Relaxed structures: Sr3Sn2O7

In Sr3Sn2O7, one O atom in 14 (site 2 of 4) was replaced by P or S. All runs used one cell of 24 atoms, in which the atoms and the lattice relaxed.

Sr3Sn2O7 (Cmcm), relaxed in SG4 (VASP):
{"group": "Cmcm", "cell": {"a": 20.457, "b": 5.82, "c": 5.727}, "sites": [["O", "4c", 0, 0.3238, 0.75], ["O", "8e", 0.0829, 0, 0], ["O", "8e", 0.1124, 0.5, 0], ["O", "8g", 0.1976, 0.1909, 0.75], ["Sn", "8g", 0.0988, 0.2513, 0.75], ["Sr", "4c", 0, 0.245, 0.25], ["Sr", "8g", 0.1868, 0.2371, 0.25]]}

P substituting for O (site 2 of 4) in Sr3Sn2O7 (Cmcm), 1 in 14, spin-polarized, relaxed in PBEsol (VASP):
24
Lattice="0 -0.0808 5.8649 0 -6.0228 0.0819 10.2853 3.0114 -0.041" pbc="T T T"
O 2.659 -3.011 0.041
O 8.499 -3.011 0.041
P 1.406 0 0
O 8.05 0 0
O 6.246 -4.193 1.376
Sr 6.467 -1.665 1.423
Sn 8.246 1.475 1.412
Sn 2.156 -1.671 1.538
Sr 3.926 -4.704 1.645
O 10.261 0.978 1.646
Sr 10.023 -1.452 1.733
O 4.159 -1.185 1.751
O 1.69 -0.04 2.932
O 7.924 -0.04 2.932
O 2.378 -3.052 2.973
O 8.422 -3.052 2.973
O 4.159 1.105 4.114
Sr 10.023 1.371 4.132
O 10.261 -1.059 4.219
Sr 3.926 -1.4 4.302
Sn 2.156 -4.432 4.409
Sr 6.467 1.584 4.442
Sn 8.246 -1.556 4.453
O 6.246 -1.911 4.571

S substituting for O (site 2 of 4) in Sr3Sn2O7 (Cmcm), 1 in 14, relaxed in r2SCAN (VASP):
24
Lattice="0 -0.1464 5.964 0 -5.9522 0.1488 10.2261 2.9761 -0.0744" pbc="T T T"
S 1.601 0 0
O 8.03 0 0
O 2.466 -2.976 0.074
O 8.493 -2.976 0.074
O 6.214 1.776 1.293
Sn 8.21 1.436 1.431
Sr 6.433 -1.632 1.451
Sn 2.072 -1.652 1.627
O 10.213 0.972 1.646
Sr 3.865 -4.634 1.715
Sr 10.059 -1.513 1.747
O 4.084 -1.24 1.765
O 1.692 -0.073 2.982
O 7.909 -0.073 2.982
O 2.278 -3.049 3.056
O 8.399 -3.049 3.056
Sr 10.059 1.366 4.217
O 4.084 -4.859 4.348
O 10.213 -1.119 4.318
Sr 3.865 -1.464 4.398
Sn 2.072 -4.447 4.486
Sn 8.21 -1.583 4.533
Sr 6.433 1.485 4.513
O 6.214 -1.923 4.671

S substituting for O (site 2 of 4) in Sr3Sn2O7 (Cmcm), 1 in 14, relaxed in PBEsol (VASP):
24
Lattice="0 -0.1459 5.9644 0 -5.9522 0.1483 10.1567 2.9761 -0.0742" pbc="T T T"
S 1.568 0 0
O 7.926 0 0
O 2.519 -2.976 0.074
O 8.45 -2.976 0.074
O 6.155 -4.147 1.424
Sr 6.387 -1.64 1.437
Sn 8.145 1.434 1.429
Sn 2.072 -1.654 1.621
Sr 3.839 -4.65 1.726
O 10.145 0.937 1.654
Sr 9.988 -1.528 1.769
O 4.072 -1.205 1.782
O 1.645 -0.073 2.982
O 7.823 -0.073 2.982
O 2.306 -3.049 3.056
O 8.349 -3.049 3.056
O 4.072 1.059 4.182
Sr 9.988 1.382 4.195
O 10.145 -1.083 4.31
Sr 3.839 -1.448 4.387
Sn 2.072 -4.444 4.491
Sn 8.145 -1.58 4.536
Sr 6.387 1.494 4.527
O 6.155 -1.951 4.688

S substituting for O (site 2 of 4) in Sr3Sn2O7 (Cmcm), 1 in 14, relaxed in SG4 (VASP):
24
Lattice="0 -0.1413 5.9652 0 -5.9542 0.1437 10.1584 2.9771 -0.0718" pbc="T T T"
S 1.565 0 0
O 7.947 0 0
O 2.5 -2.977 0.072
O 8.451 -2.977 0.072
O 6.157 -4.154 1.418
Sr 6.392 -1.641 1.434
Sn 8.147 1.436 1.432
Sn 2.072 -1.652 1.621
Sr 3.833 -4.653 1.719
O 10.147 0.95 1.662
Sr 9.991 -1.521 1.762
O 4.072 -1.208 1.773
O 1.66 -0.071 2.983
O 7.827 -0.071 2.983
O 2.303 -3.048 3.054
O 8.344 -3.048 3.054
O 4.072 1.067 4.192
Sr 9.991 1.38 4.203
O 10.147 -1.091 4.303
Sr 3.833 -1.442 4.39
Sn 2.072 -4.444 4.487
Sn 8.147 -1.578 4.534
Sr 6.392 1.5 4.531
O 6.157 -1.941 4.691

S substituting for O (site 2 of 4) in Sr3Sn2O7 (Cmcm), 1 in 14, relaxed in HSE06 (VASP):
24
Lattice="0 -0.1467 5.961 0 -5.9414 0.1493 10.1908 2.9707 -0.0746" pbc="T T T"
S 1.588 0 0
O 8.009 0 0
O 2.452 -2.971 0.075
O 8.468 -2.971 0.075
O 6.196 -4.164 1.426
Sr 6.409 -1.635 1.437
Sn 8.18 1.432 1.431
Sn 2.068 -1.651 1.626
Sr 3.852 -4.637 1.723
O 10.176 0.972 1.653
Sr 10.023 -1.511 1.753
O 4.068 -1.232 1.765
O 1.695 -0.073 2.981
O 7.871 -0.073 2.981
O 2.277 -3.044 3.055
O 8.365 -3.044 3.055
Sr 10.023 1.365 4.208
O 4.068 -4.856 4.345
O 10.176 -1.119 4.308
Sr 3.852 -1.451 4.387
Sn 2.068 -4.437 4.484
Sn 8.18 -1.579 4.53
Sr 6.409 1.489 4.524
O 6.196 -1.924 4.684
